Relaxed structures: WMo3N4

In WMo3N4, one N atom in 12 (next to 5 Mo and 1 W) was replaced by C or O. All runs used one cell of 24 atoms, in which the atoms and the lattice relaxed.

C substituting for N (next to 5 Mo and 1 W) in WMo3N4 (Fmm2), 1 in 12, relaxed in PBEsol (Quantum ESPRESSO):
24
Lattice="5.7015 0 0 2.8508 -0.0014 4.939 2.8508 -8.4796 0.0023" pbc="T T T"
N 4.283 -7.073 0.811
N 7.12 -7.073 0.811
N 4.269 -4.24 0.812
N 7.134 -4.24 0.812
N 1.42 -1.414 0.819
N 4.281 -1.414 0.819
Mo 4.283 -5.653 2.479
Mo 7.12 -5.653 2.479
Mo 4.268 -2.82 2.481
Mo 7.135 -2.82 2.481
Mo 4.279 -0.005 2.476
Mo 7.124 -0.005 2.476
N 8.552 -7.091 3.313
N 5.702 -7.048 3.304
N 5.702 -4.266 3.313
N 8.552 -4.21 3.303
C 2.851 -1.419 3.294
N 5.702 -1.393 3.296
W 5.702 -5.656 4.937
Mo 8.552 -5.656 4.934
Mo 5.702 -2.827 4.933
W 8.552 -2.822 4.93
Mo 2.851 -0.009 4.928
W 5.702 -0.006 4.933

O substituting for N (next to 5 Mo and 1 W) in WMo3N4 (Fmm2), 1 in 12, relaxed in PBEsol (Quantum ESPRESSO):
24
Lattice="5.6928 0 0 2.8464 -0.0012 4.9256 2.8464 -8.5735 0.0022" pbc="T T T"
W 5.693 -2.885 0.044
Mo 8.539 -8.548 0.133
N 4.295 -7.073 0.799
N 7.091 -7.073 0.799
N 4.264 -4.3 0.817
N 7.121 -4.3 0.817
N 1.429 -1.47 0.81
N 4.264 -1.47 0.81
Mo 7.221 -8.539 2.407
Mo 9.857 -8.539 2.407
Mo 4.328 -2.879 2.443
Mo 7.057 -2.879 2.443
Mo 4.279 -5.718 2.464
Mo 7.106 -5.718 2.464
N 5.693 -7.132 3.295
N 8.539 -7.094 3.32
N 5.693 -4.348 3.293
N 8.539 -4.239 3.28
O 2.846 -1.554 3.314
N 5.693 -1.43 3.296
W 8.539 -8.569 4.925
W 5.693 -5.727 4.92
Mo 8.539 -5.691 4.922
Mo 5.693 -2.868 4.915
